Relaxed structures: Co2HfSi2

In Co2HfSi2, one Hf atom in 5 was replaced by Ti or Zr. All runs used one cell of 25 atoms, in which the atoms and the lattice relaxed.

Co2HfSi2 (I4/mmm), relaxed in HSE12s:
{"group": "I4/mmm", "cell": {"a": 3.698, "c": 9.414}, "sites": [["Co", "4d", 0, 0.5, 0.25], ["Hf", "2a", 0, 0, 0], ["Si", "4e", 0, 0, 0.3757]]}

Ti substituting for Hf in Co2HfSi2 (I4/mmm), 1 in 5, relaxed in r2SCAN:
{"group": "I4/m", "cell": {"a": 8.239, "c": 9.555}, "sites": [["Co", "4d", 0, 0.5, 0.25], ["Co", "16i", 0.1002, 0.7998, 0.2517], ["Hf", "8h", 0.0988, 0.3011, 0.5], ["Si", "4e", 0, 0, 0.3788], ["Si", "16i", 0.0987, 0.297, 0.1214], ["Ti", "2a", 0, 0, 0]]}

Ti substituting for Hf in Co2HfSi2 (I4/mmm), 1 in 5, relaxed in PBEsol:
{"group": "I4/m", "cell": {"a": 8.215, "c": 9.542}, "sites": [["Co", "4d", 0, 0.5, 0.25], ["Co", "16i", 0.1002, 0.7998, 0.2517], ["Hf", "8h", 0.099, 0.3011, 0.5], ["Si", "4e", 0, 0, 0.3791], ["Si", "16i", 0.0987, 0.297, 0.121], ["Ti", "2a", 0, 0, 0]]}

Ti substituting for Hf in Co2HfSi2 (I4/mmm), 1 in 5, relaxed in HSE06:
{"group": "I4/m", "cell": {"a": 8.234, "c": 9.482}, "sites": [["Co", "4d", 0, 0.5, 0.25], ["Co", "16i", 0.1002, 0.7998, 0.252], ["Hf", "8h", 0.098, 0.3013, 0.5], ["Si", "4e", 0, 0, 0.3771], ["Si", "16i", 0.0985, 0.2964, 0.123], ["Ti", "2a", 0, 0, 0]]}

Zr substituting for Hf in Co2HfSi2 (I4/mmm), 1 in 5, relaxed in r2SCAN:
{"group": "I4/m", "cell": {"a": 8.279, "c": 9.562}, "sites": [["Co", "4d", 0, 0.5, 0.25], ["Co", "16i", 0.1001, 0.7998, 0.2508], ["Hf", "8h", 0.1, 0.3001, 0.5], ["Si", "4e", 0, 0, 0.3781], ["Si", "16i", 0.0997, 0.2999, 0.122], ["Zr", "2a", 0, 0, 0]]}

Zr substituting for Hf in Co2HfSi2 (I4/mmm), 1 in 5, relaxed in PBEsol:
{"group": "I4/m", "cell": {"a": 8.255, "c": 9.544}, "sites": [["Co", "4d", 0, 0.5, 0.25], ["Co", "16i", 0.1002, 0.7998, 0.2509], ["Hf", "8h", 0.1001, 0.3001, 0.5], ["Si", "4e", 0, 0, 0.3785], ["Si", "16i", 0.0997, 0.2998, 0.1216], ["Zr", "2a", 0, 0, 0]]}

Zr substituting for Hf in Co2HfSi2 (I4/mmm), 1 in 5, relaxed in HSE06:
{"group": "I4/m", "cell": {"a": 8.272, "c": 9.498}, "sites": [["Co", "4d", 0, 0.5, 0.25], ["Co", "16i", 0.1002, 0.7998, 0.2512], ["Hf", "8h", 0.0999, 0.3004, 0.5], ["Si", "4e", 0, 0, 0.3766], ["Si", "16i", 0.0995, 0.2994, 0.1235], ["Zr", "2a", 0, 0, 0]]}

Zr substituting for Hf in Co2HfSi2 (I4/mmm), 1 in 5, relaxed in HSE12s:
{"group": "I4/m", "cell": {"a": 8.275, "c": 9.422}, "sites": [["Co", "4d", 0, 0.5, 0.25], ["Co", "16i", 0.1002, 0.7998, 0.2513], ["Hf", "8h", 0.0999, 0.3004, 0.5], ["Si", "4e", 0, 0, 0.3756], ["Si", "16i", 0.0995, 0.2993, 0.1245], ["Zr", "2a", 0, 0, 0]]}
